Crystal record: ZrWSn2S4 (P-6m2)

The starting structure is that of TaSnS2 (P6_3/mmc), with Ta replaced by equal parts of Zr and W in one ordered arrangement.

We optimised the atoms and lattice with plane-wave rev-vdW-DF2 in VASP, keeping the symmetry.

Computing times, on virtual CPUs of a shared server
Method | k-points | One run
rev-vdW-DF2 (VASP) | 14×14×2 | not given
rSCAN (GPAW) | 14×14×2 | 4.3 min on 8 CPUs
One run is the wall time to compute the 8-atom cell from scratch, at fixed geometry with those k-points, plus any analysis of its bands, orbitals and charges, which differs between methods.

The density of states is a broadened average over interpolated bands, and can be 20% or more from the value at the Fermi level itself. The formation energy's elemental references include the S8 molecule.

Property | rev-vdW-DF2
Formation energy (eV/atom) | −0.899
Volume per atom (Å³) | 22.09
Density of states at E_F (states/eV per atom) | 0.31

It has no band gap in rev-vdW-DF2.

The crystal is hexagonal, P-6m2 (No. 187), with a = 3.344 Å, c = 18.253 Å. Its sites are S 2g (0, 0, 0.0912), 2g (0, 0, 0.4173); Zr 1c (1/3, 2/3, 0); Sn 2g (0, 0, 0.2340); W 1f (2/3, 1/3, 1/2).